Monoclinic YSc2In2N5 from first principles

The starting structure is that of ScN (Fm-3m), with 1/5 of the Sc replaced by Y and 2/5 of the Sc replaced by In in one ordered arrangement.

Structure relaxed by PBE in the program VASP. Relaxed separately: the machine-learned potential MACE-MPA-0.

Computing times, on virtual CPUs of a shared server
Method | k-points | One run
PBE (VASP) | 8×8×8 | 2.9 min on 6 CPUs
MACE-MPA-0 | n/a | under 1 s on 1 CPU
One run is the wall time to compute the 10-atom cell from scratch, at fixed geometry with those k-points, plus any analysis of its bands, orbitals and charges, which differs between methods.

The crystal is monoclinic (C2/m). Its primitive cell in POSCAR format:
YSc2In2N5
1.0
0 -3.3244 0
-5.4112 1.6622 -0.0063
-1.4839 1.6622 -7.1103
N Sc Y In
5 2 1 2
Direct
0.402 0.1959 0.6082
0.598 0.8041 0.3918
0.8014 0.4179 0.1849
0 0 0
0.1986 0.5821 0.8151
0.3969 0.7022 0.0917
0.6031 0.2978 0.9083
0 0.5 0.5
0.8022 0.8989 0.7056
0.1978 0.1011 0.2944

Y has 6 N at 2.36 to 2.42 Å; Sc has 6 N at 2.23 to 2.36 Å; In has 6 N at 2.31 to 2.44 Å.

At 0 K, PBE finds no imaginary vibration at the zone centre.

Property | Method and value
Band gap (eV) | PBE gives 1.42
Formation energy (eV/atom) | PBE gives −0.953, MACE-MPA-0 gives −1.002
Volume per atom (Å³) | PBE gives 12.79, MACE-MPA-0 gives 12.71
Bulk modulus (GPa) | PBE gives 170, MACE-MPA-0 gives 161
Harmonic-mean electron mass (m_e) | PBE gives 0.493
Shear modulus (GPa) | PBE gives 100, MACE-MPA-0 gives 101
Debye temperature from elasticity (K) | PBE gives 567, MACE-MPA-0 gives 568

In PBE the gap is indirect; the valence edge is mainly N p; the conduction edge is mainly Sc d.